Relaxed structures: TiCo2

In TiCo2, every Ti atom was replaced by Al, Nb or Ta. Each began in the structure of TiCo2, and the atoms and the lattice relaxed within its symmetry.

AlCo2 (Fd-3m), spin-polarized, relaxed in PBEsol (VASP):
{"group": "Fd-3m", "origin": 2, "cell": {"a": 6.545}, "sites": [["Al", "8b", 0.125, 0.125, 0.625], ["Co", "16c", 0, 0, 0]]}
